Relaxed structures: LaCu2

Films of LaCu2 with (10-11) faces were cut to different thicknesses. Each has the bulk's composition, and bare surfaces. The in-plane lattice was held at the bulk's, and all atoms relaxed.

The (10-11) surface of LaCu2 (P6/mmm), 5.3 Å film, relaxed in PBEsol (VASP):
6
Lattice="5.684 0.0001 0 -1.6109 3.9645 0 0 0 16.5104" pbc="T T F"
La 2.841 1.154 6.696
Cu 0.085 2.344 7.399
Cu 3.875 3.884 7.649
Cu 1.9 3.082 8.862
Cu 1.617 0.657 9.111
La 4.546 1.847 9.815

The (10-11) surface of LaCu2 (P6/mmm), 7.9 Å film, relaxed in PBEsol (VASP):
9
Lattice="5.684 0.0001 0 -1.6109 3.9645 0 0 0 19.1432" pbc="T T F"
Cu -0.373 2.158 6.709
La 2.427 0.986 7.038
Cu 3.667 3.8 7.334
Cu 2.046 3.141 9.083
La -0.76 2.001 9.572
Cu 2.118 0.861 10.06
Cu 0.498 0.202 11.809
La 1.738 3.016 12.105
Cu 4.537 1.844 12.434
